Ti6IrCu (Pm-3)

This crystal was built from Ti6IrAu (Pm-3; itself made from Nb3Pt by substitution) by replacing Au by Cu.

Structure relaxed by PBEsol in the program VASP. Relaxed separately: the machine-learned potential MACE-MPA-0.

Computing times, on virtual CPUs of a shared server
Method | k-points | One run
PBEsol (VASP) | 7×7×7 | 4.5 min on 1 CPU
revTPSS (VASP) | 7×7×7 | 2.8 min on 6 CPUs
MACE-MPA-0 | n/a | under 1 s on 1 CPU
One run is the wall time to compute the 8-atom cell from scratch, at fixed geometry with those k-points, plus any analysis of its bands, orbitals and charges, which differs between methods.

The density of states is a broadened average over interpolated bands, and can be 20% or more from the value at the Fermi level itself.

The crystal is cubic (Pm-3). Its primitive cell in JSON:
{"lattice_angstrom": [[4.9413, 0.0, 0.0], [0.0, 3.494, -3.494], [0.0, 3.494, 3.494]], "species": ["Ti", "Ti", "Ti", "Ti", "Ti", "Ti", "Ir", "Cu"], "fractional": [[0.5, 0.2495, 0.0], [0.5, 0.7505, 0.0], [0.2495, 0.0, 0.5], [0.7505, 0.0, 0.5], [0.0, 0.5, 0.7505], [0.0, 0.5, 0.2495], [0.5, 0.5, 0.5], [0.0, 0.0, 0.0]]}

Property | Method and value
Formation energy (eV/atom) | PBEsol gives −0.317, MACE-MPA-0 gives −0.310
Volume per atom (Å³) | PBEsol gives 15.08, MACE-MPA-0 gives 15.44
Bulk modulus (GPa) | MACE-MPA-0 gives 154
Density of states at E_F (states/eV per atom) | PBEsol gives 1.35

It has no band gap in PBEsol, and the states at the Fermi level are mainly Ti d.

At 0 K, MACE-MPA-0 finds no imaginary vibration in a supercell of 64 atoms.